Relaxed structures: SrMn2As2

One point defect at a time was put into strained SrMn2As2: As-on-Mn antisite; As vacancy. The perfect cell has 30 atoms. Its lattice was held, and the atoms relaxed.

SrMn2As2 (P-3m1), under -1.6% of biaxial strain in the (0001) plane (on the ordered crystal's own axes), spin-polarized, relaxed in PBE (Quantum ESPRESSO):
{"group": "P-3m1", "cell": {"a": 4.154, "c": 7.364}, "sites": [["As", "2d", "1/3", "2/3", 0.7244], ["Mn", "2d", "1/3", "2/3", 0.3925], ["Sr", "1a", 0, 0, 0]]}

A neutral As-on-Mn antisite in SrMn2As2 (P-3m1), under -1.6% of biaxial strain in the (0001) plane (on the ordered crystal's own axes), 30-atom cell, spin-polarized, relaxed in PBE (Quantum ESPRESSO):
{"group": "P31m", "cell": {"a": 7.194, "c": 14.727}, "sites": [["As", "1a", 0, 0, 0.1393], ["As", "1a", 0, 0, 0.6088], ["As", "1a", 0, 0, 0.7783], ["As", "2b", "1/3", "2/3", 0.1382], ["As", "2b", "1/3", "2/3", 0.6436], ["As", "3c", 0, 0.3315, 0.3616], ["As", "3c", 0, 0.3569, 0.8667], ["Mn", "1a", 0, 0, 0.3045], ["Mn", "2b", "1/3", "2/3", 0.3039], ["Mn", "2b", "1/3", "2/3", 0.8085], ["Mn", "3c", 0, 0.3151, 0.7], ["Mn", "3c", 0, 0.3341, 0.1964], ["Sr", "3c", 0, 0.6535, 0.5003], ["Sr", "3c", 0, 0.6743, 0.0019]]}

A neutral As vacancy in SrMn2As2 (P-3m1), under -1.6% of biaxial strain in the (0001) plane (on the ordered crystal's own axes), 30-atom cell, spin-polarized, relaxed in PBE (Quantum ESPRESSO):
{"group": "P31m", "cell": {"a": 7.194, "c": 14.727}, "sites": [["As", "1a", 0, 0, 0.139], ["As", "2b", "1/3", "2/3", 0.1389], ["As", "2b", "1/3", "2/3", 0.639], ["As", "3c", 0, 0.3285, 0.8611], ["As", "3c", 0, 0.3334, 0.3646], ["Mn", "1a", 0, 0, 0.3054], ["Mn", "1a", 0, 0, 0.7788], ["Mn", "2b", "1/3", "2/3", 0.305], ["Mn", "2b", "1/3", "2/3", 0.8056], ["Mn", "3c", 0, 0.3259, 0.6957], ["Mn", "3c", 0, 0.3334, 0.1979], ["Sr", "3c", 0, 0.6663, 0.9996], ["Sr", "3c", 0, 0.6664, 0.5017]]}
